Relaxed structures: ZrTi6N7

The amount of C in ZrTi6N7 was varied, by putting it in place of one N atom (site 1 of 4) in cells of 28 and 14 atoms. In each cell the atoms and the lattice relaxed.

ZrTi6N7 (I4/mmm), relaxed in PBEsol (our DFT code):
{"group": "I4/mmm", "cell": {"a": 3.023, "c": 29.786}, "sites": [["N", "2a", 0, 0, 0], ["N", "4e", 0, 0, 0.1449], ["N", "4e", 0, 0, 0.2849], ["N", "4e", 0, 0, 0.425], ["Ti", "4e", 0, 0, 0.0761], ["Ti", "4e", 0, 0, 0.2149], ["Ti", "4e", 0, 0, 0.355], ["Zr", "2b", 0, 0, 0.5]]}

ZrTi6N7 (I4/mmm), relaxed in BEEF-vdW (VASP):
{"group": "I4/mmm", "cell": {"a": 3.059, "c": 30.164}, "sites": [["N", "2a", 0, 0, 0], ["N", "4e", 0, 0, 0.1451], ["N", "4e", 0, 0, 0.2848], ["N", "4e", 0, 0, 0.4252], ["Ti", "4e", 0, 0, 0.0766], ["Ti", "4e", 0, 0, 0.2148], ["Ti", "4e", 0, 0, 0.355], ["Zr", "2b", 0, 0, 0.5]]}

ZrTi6N7 (I4/mmm), relaxed in r2SCAN+SOC (our DFT code):
{"group": "I4/mmm", "cell": {"a": 3.044, "c": 30.007}, "sites": [["N", "2a", 0, 0, 0], ["N", "4e", 0, 0, 0.1451], ["N", "4e", 0, 0, 0.2848], ["N", "4e", 0, 0, 0.425], ["Ti", "4e", 0, 0, 0.0766], ["Ti", "4e", 0, 0, 0.2148], ["Ti", "4e", 0, 0, 0.355], ["Zr", "2b", 0, 0, 0.5]]}

ZrTi6N7 (I4/mmm), relaxed in HSE06 (our DFT code):
{"group": "I4/mmm", "cell": {"a": 3.022, "c": 29.895}, "sites": [["N", "2a", 0, 0, 0], ["N", "4e", 0, 0, 0.1451], ["N", "4e", 0, 0, 0.2848], ["N", "4e", 0, 0, 0.4251], ["Ti", "4e", 0, 0, 0.0764], ["Ti", "4e", 0, 0, 0.2147], ["Ti", "4e", 0, 0, 0.3552], ["Zr", "2b", 0, 0, 0.5]]}

C substituting for N (site 1 of 4) in ZrTi6N7 (I4/mmm), 7.14% C, relaxed in r2SCAN (our DFT code):
28
Lattice="3.0459 3.0459 0 3.0459 -3.0459 0 1.523 1.523 -15.0502" pbc="T T T"
Zr 3.046 0 -15.035
N 4.569 1.523 -15.035
Zr 3.046 3.046 -15.044
N 3.046 0 -12.795
N 3.046 3.046 -12.793
Ti 1.523 1.523 -12.743
Ti 4.569 1.523 -12.73
Ti 3.046 0 -10.702
N 1.523 1.523 -10.683
N 4.569 1.523 -10.679
Ti 3.046 3.046 -10.683
N 3.046 0 -8.589
Ti 1.523 1.523 -8.592
Ti 4.569 1.523 -8.596
N 3.046 3.046 -8.574
Ti 3.046 0 -6.451
N 1.523 1.523 -6.49
N 4.569 1.523 -6.492
Ti 3.046 3.046 -6.474
C 3.046 0 -4.364
Ti 1.523 1.523 -4.369
Ti 4.569 1.523 -4.368
N 3.046 3.046 -4.368
Ti 3.046 0 -2.317
Ti 3.046 3.046 -2.299
N 1.523 1.523 -2.246
N 4.569 1.523 -2.243
N 0 0 0.001

C substituting for N (site 1 of 4) in ZrTi6N7 (I4/mmm), 7.14% C, relaxed in PBEsol (our DFT code):
28
Lattice="3.0247 3.0247 0 3.0245 -3.0245 0 1.5123 1.5123 -14.9411" pbc="T T T"
Zr 3.025 0 -14.931
N 4.537 1.512 -14.927
Zr 3.025 3.025 -14.935
N 3.025 0 -12.702
Ti 1.512 1.512 -12.669
Ti 4.537 1.512 -12.656
N 3.025 3.025 -12.699
Ti 3.025 0 -10.623
N 1.512 1.512 -10.612
N 4.537 1.512 -10.608
Ti 3.025 3.025 -10.609
N 3.025 0 -8.528
Ti 1.512 1.512 -8.528
Ti 4.537 1.512 -8.531
N 3.025 3.025 -8.514
Ti 3.025 0 -6.412
N 1.512 1.512 -6.439
N 4.537 1.512 -6.44
Ti 3.025 3.025 -6.425
C 3.025 0 -4.327
Ti 1.512 1.512 -4.334
Ti 4.537 1.512 -4.333
N 3.025 3.025 -4.329
Ti 3.025 0 -2.277
Ti 3.025 3.025 -2.267
N 1.512 1.512 -2.231
N 4.537 1.512 -2.229
N 0 0 0

C substituting for N (site 1 of 4) in ZrTi6N7 (I4/mmm), 7.14% C, relaxed in BEEF-vdW (VASP):
28
Lattice="3.0603 3.0603 0 3.0602 -3.0602 0 1.5302 1.5302 -15.1282" pbc="T T T"
Zr 3.06 0 -15.114
N 4.59 1.53 -15.114
Zr 3.06 3.06 -15.122
N 3.06 0 -12.865
N 3.06 3.06 -12.863
Ti 1.53 1.53 -12.812
Ti 4.59 1.53 -12.799
Ti 3.06 0 -10.759
N 1.53 1.53 -10.739
N 4.59 1.53 -10.735
Ti 3.06 3.06 -10.741
N 3.06 0 -8.634
Ti 1.53 1.53 -8.635
Ti 4.59 1.53 -8.64
N 3.06 3.06 -8.618
Ti 3.06 0 -6.482
N 1.53 1.53 -6.522
N 4.59 1.53 -6.524
Ti 3.06 3.06 -6.504
C 3.06 0 -4.385
Ti 1.53 1.53 -4.391
Ti 4.59 1.53 -4.39
N 3.06 3.06 -4.389
Ti 3.06 0 -2.327
N 1.53 1.53 -2.255
N 4.59 1.53 -2.252
Ti 3.06 3.06 -2.312
N 0 0 0

C substituting for N (site 1 of 4) in ZrTi6N7 (I4/mmm), 7.14% C, relaxed in r2SCAN+SOC (our DFT code):
28
Lattice="3.046 3.046 0 3.046 -3.046 0 1.523 1.523 -15.0491" pbc="T T T"
Zr 3.046 0 -15.033
N 4.569 1.523 -15.034
Zr 3.046 3.046 -15.043
N 3.046 0 -12.794
N 3.046 3.046 -12.792
Ti 1.523 1.523 -12.743
Ti 4.569 1.523 -12.73
Ti 3.046 0 -10.702
N 1.523 1.523 -10.682
N 4.569 1.523 -10.678
Ti 3.046 3.046 -10.682
N 3.046 0 -8.589
Ti 1.523 1.523 -8.59
Ti 4.569 1.523 -8.595
N 3.046 3.046 -8.573
Ti 3.046 0 -6.451
N 1.523 1.523 -6.489
N 4.569 1.523 -6.492
Ti 3.046 3.046 -6.474
C 3.046 0 -4.363
Ti 1.523 1.523 -4.369
Ti 4.569 1.523 -4.369
N 3.046 3.046 -4.367
Ti 3.046 0 -2.316
Ti 3.046 3.046 -2.299
N 1.523 1.523 -2.246
N 4.569 1.523 -2.243
N 0 0 0

C substituting for N (site 1 of 4) in ZrTi6N7 (I4/mmm), 7.14% C, relaxed in HSE06 (our DFT code):
28
Lattice="3.0285 3.0285 0 3.0286 -3.0286 0 1.5142 1.5142 -14.9575" pbc="T T T"
N 1.514 1.514 -14.955
Zr 3.029 0 -14.932
N 4.543 1.514 -14.946
N 3.029 0 -12.715
Ti 1.514 1.514 -12.662
N 3.028 3.028 -12.713
Ti 4.543 1.514 -12.641
Ti 3.029 0 -10.649
N 1.514 1.514 -10.616
N 4.543 1.514 -10.608
Ti 3.028 3.028 -10.605
N 3.029 0 -8.536
Ti 1.514 1.514 -8.544
Ti 4.543 1.514 -8.549
N 3.028 3.028 -8.517
N 1.514 1.514 -6.451
N 4.543 1.514 -6.456
Ti 3.029 0 -6.405
Ti 3.028 3.028 -6.444
C 3.029 0 -4.338
Ti 1.514 1.514 -4.339
Ti 4.543 1.514 -4.343
N 3.028 3.028 -4.344
Ti 3.029 0 -2.31
Ti 3.028 3.028 -2.277
N 1.514 1.514 -2.237
N 4.543 1.514 -2.229
Zr 1.514 1.514 -0.002

C substituting for N (site 1 of 4) in ZrTi6N7 (I4/mmm), 14.3% C, relaxed in r2SCAN (our DFT code):
14
Lattice="0 -3.0516 0 -3.0516 0 0 1.5258 -1.5258 -15.0707" pbc="T T T"
N -1.526 -1.526 -15.056
Zr 0 -3.052 -15.047
N 0 -3.052 -12.813
Ti -1.526 -1.526 -12.742
Ti 0 -3.052 -10.719
N -1.526 -1.526 -10.689
N 0 -3.052 -8.6
Ti -1.526 -1.526 -8.613
Ti 0 -3.052 -6.459
N -1.526 -1.526 -6.518
C 0 -3.052 -4.371
Ti -1.526 -1.526 -4.381
Ti 0 -3.052 -2.325
N -1.526 -1.526 -2.233

C substituting for N (site 1 of 4) in ZrTi6N7 (I4/mmm), 14.3% C, relaxed in PBEsol (our DFT code):
14
Lattice="0 -3.0303 0 -3.0303 0 0 1.5151 -1.5151 -14.9565" pbc="T T T"
Zr 0 -3.03 -14.937
N -1.515 -1.515 -14.943
N 0 -3.03 -12.713
Ti -1.515 -1.515 -12.668
Ti 0 -3.03 -10.636
N -1.515 -1.515 -10.618
N 0 -3.03 -8.537
Ti -1.515 -1.515 -8.544
N -1.515 -1.515 -6.46
Ti 0 -3.03 -6.419
C 0 -3.03 -4.333
Ti -1.515 -1.515 -4.342
Ti 0 -3.03 -2.281
N -1.515 -1.515 -2.221

C substituting for N (site 1 of 4) in ZrTi6N7 (I4/mmm), 14.3% C, relaxed in BEEF-vdW (VASP):
14
Lattice="0 -3.0652 0 -3.0652 0 0 1.5326 -1.5326 -15.1472" pbc="T T T"
Zr 0 -3.065 -15.125
N -1.533 -1.533 -15.133
N 0 -3.065 -12.883
Ti -1.533 -1.533 -12.808
Ti 0 -3.065 -10.775
N -1.533 -1.533 -10.743
Ti -1.533 -1.533 -8.656
N 0 -3.065 -8.643
Ti 0 -3.065 -6.488
N -1.533 -1.533 -6.548
C 0 -3.065 -4.393
Ti -1.533 -1.533 -4.402
Ti 0 -3.065 -2.337
N -1.533 -1.533 -2.243

C substituting for N (site 1 of 4) in ZrTi6N7 (I4/mmm), 14.3% C, relaxed in r2SCAN+SOC (our DFT code):
14
Lattice="0 -3.0517 0 -3.0517 0 0 1.5258 -1.5258 -15.0702" pbc="T T T"
N -1.526 -1.526 -15.055
Zr 0 -3.052 -15.047
N 0 -3.052 -12.812
Ti -1.526 -1.526 -12.742
Ti 0 -3.052 -10.718
N -1.526 -1.526 -10.689
N 0 -3.052 -8.6
Ti -1.526 -1.526 -8.612
Ti 0 -3.052 -6.459
N -1.526 -1.526 -6.517
C 0 -3.052 -4.371
Ti -1.526 -1.526 -4.381
Ti 0 -3.052 -2.324
N -1.526 -1.526 -2.233

C substituting for N (site 1 of 4) in ZrTi6N7 (I4/mmm), 14.3% C, relaxed in HSE06 (our DFT code):
14
Lattice="0 -3.0337 0 -3.0337 0 0 1.5169 -1.5169 -14.9798" pbc="T T T"
Zr 0 -3.034 -14.964
N -1.517 -1.517 -14.972
N 0 -3.034 -12.741
Ti -1.517 -1.517 -12.668
Ti 0 -3.034 -10.662
N -1.517 -1.517 -10.619
Ti -1.517 -1.517 -8.556
N 0 -3.034 -8.543
N -1.517 -1.517 -6.479
Ti 0 -3.034 -6.411
C 0 -3.034 -4.343
Ti -1.517 -1.517 -4.35
Ti 0 -3.034 -2.308
N -1.517 -1.517 -2.222
